Relaxed structures: Ca2Ag

The crystal structure of Ca2Ag was changed from I4/mcm to I4/mmm, Pnma or P-62m. The composition was held, and the atoms and the lattice relaxed within each structure's symmetry.

Ca2Ag (I4/mcm), relaxed in PBEsol (GPAW):
{"group": "I4/mcm", "cell": {"a": 7.397, "c": 6.521}, "sites": [["Ag", "4a", 0, 0, 0.25], ["Ca", "8h", 0.175, 0.325, 0.5]]}

Ca2Ag (I4/mmm), relaxed in r2SCAN (VASP):
{"group": "I4/mmm", "cell": {"a": 3.725, "c": 13.354}, "sites": [["Ag", "2a", 0, 0, 0], ["Ca", "4e", 0, 0, 0.3648]]}

Ca2Ag (I4/mmm), relaxed in PBEsol (GPAW):
{"group": "I4/mmm", "cell": {"a": 3.673, "c": 13.117}, "sites": [["Ag", "2a", 0, 0, 0], ["Ca", "4e", 0, 0, 0.364]]}

Ca2Ag (Pnma), relaxed in PBEsol (GPAW):
{"group": "Pnma", "cell": {"a": 6.098, "b": 4.361, "c": 14.355}, "sites": [["Ag", "4c", 0.136, 0.25, 0.5193], ["Ca", "4c", 0.1305, 0.25, 0.9042], ["Ca", "4c", 0.1336, 0.75, 0.6677]]}

Ca2Ag (P-62m), relaxed in PBEsol (GPAW):
{"group": "P-62m", "cell": {"a": 8.166, "c": 4.576}, "sites": [["Ag", "1a", 0, 0, 0], ["Ag", "2d", "1/3", "2/3", 0.5], ["Ca", "3f", 0, 0.4085, 0], ["Ca", "3g", 0, 0.7433, 0.5]]}
